Relaxed structures: VMoO5

In VMoO5, every V atom was replaced by Nb or Ta. Each began in the structure of VMoO5, and the atoms and the lattice relaxed within its symmetry.

VMoO5 (P4/n), spin-polarized, relaxed in r2SCAN (VASP):
{"group": "P4/n", "origin": 2, "cell": {"a": 6.589, "c": 4.243}, "sites": [["Mo", "2a", 0.25, 0.75, 0], ["O", "2c", 0.25, 0.25, 0.2795], ["O", "8g", 0.0355, 0.7015, 0.239], ["V", "2c", 0.25, 0.25, 0.6599]]}

NbMoO5 (P4/nmm), relaxed in PBEsol (VASP):
{"group": "P4/nmm", "origin": 2, "cell": {"a": 7.002, "c": 3.964}, "sites": [["Mo", "2a", 0.25, 0.75, 0], ["Nb", "2c", 0.25, 0.25, 0.6997], ["O", "2c", 0.25, 0.25, 0.2379], ["O", "8i", 0.0354, 0.75, 0.2466]]}

NbMoO5 (P4/nmm), relaxed in mBEEF (VASP):
{"group": "P4/nmm", "origin": 2, "cell": {"a": 6.921, "c": 4.196}, "sites": [["Mo", "2a", 0.25, 0.75, 0], ["Nb", "2c", 0.25, 0.25, 0.6803], ["O", "2c", 0.25, 0.25, 0.2627], ["O", "8i", 0.0362, 0.75, 0.2383]]}

NbMoO5 (P4/nmm), relaxed in AM05 (SIESTA):
{"group": "P4/nmm", "origin": 2, "cell": {"a": 7.016, "c": 3.976}, "sites": [["Mo", "2a", 0.25, 0.75, 0], ["Nb", "2c", 0.25, 0.25, 0.6991], ["O", "2c", 0.25, 0.25, 0.2377], ["O", "8i", 0.0356, 0.75, 0.2475]]}

TaMoO5 (P4/nmm), unstable to distortion according to a learned potential, relaxed in PBEsol (VASP):
{"group": "P4/nmm", "origin": 2, "cell": {"a": 7.026, "c": 3.933}, "sites": [["Mo", "2a", 0.25, 0.75, 0], ["O", "2c", 0.25, 0.25, 0.2371], ["O", "8i", 0.0342, 0.75, 0.2464], ["Ta", "2c", 0.25, 0.25, 0.7144]]}

TaMoO5 (P4/nmm), unstable to distortion according to a learned potential, relaxed in mBEEF (VASP):
{"group": "P4/nmm", "origin": 2, "cell": {"a": 6.995, "c": 3.987}, "sites": [["Mo", "2a", 0.25, 0.75, 0], ["O", "2c", 0.25, 0.25, 0.2472], ["O", "8i", 0.0337, 0.75, 0.2421], ["Ta", "2c", 0.25, 0.25, 0.7051]]}

TaMoO5 (P4/nmm), unstable to distortion according to a learned potential, relaxed in AM05 (SIESTA):
{"group": "P4/nmm", "origin": 2, "cell": {"a": 7.021, "c": 3.934}, "sites": [["Mo", "2a", 0.25, 0.75, 0], ["O", "2c", 0.25, 0.25, 0.2375], ["O", "8i", 0.0337, 0.75, 0.2482], ["Ta", "2c", 0.25, 0.25, 0.7119]]}

NbMoO5 (P4/n), held on the lattice of VMoO5, relaxed in r2SCAN (VASP):
{"group": "P4/n", "origin": 2, "cell": {"a": 6.588, "c": 4.246}, "sites": [["Mo", "2a", 0.25, 0.75, 0], ["Nb", "2c", 0.25, 0.25, 0.6468], ["O", "2c", 0.25, 0.25, 0.2291], ["O", "8g", 0.0398, 0.694, 0.2527]]}

NbMoO5 (P4/n), held on the lattice of VMoO5, relaxed in PBEsol (VASP):
{"group": "P4/n", "origin": 2, "cell": {"a": 6.595, "c": 4.373}, "sites": [["Mo", "2a", 0.25, 0.75, 0], ["Nb", "2c", 0.25, 0.25, 0.645], ["O", "2c", 0.25, 0.25, 0.2406], ["O", "8g", 0.0387, 0.7081, 0.248]]}

NbMoO5 (P4/n), held on the lattice of VMoO5, relaxed in AM05 (SIESTA):
{"group": "P4/n", "origin": 2, "cell": {"a": 6.579, "c": 4.461}, "sites": [["Mo", "2a", 0.25, 0.75, 0], ["Nb", "2c", 0.25, 0.25, 0.6454], ["O", "2c", 0.25, 0.25, 0.2496], ["O", "8g", 0.0391, 0.7046, 0.2453]]}
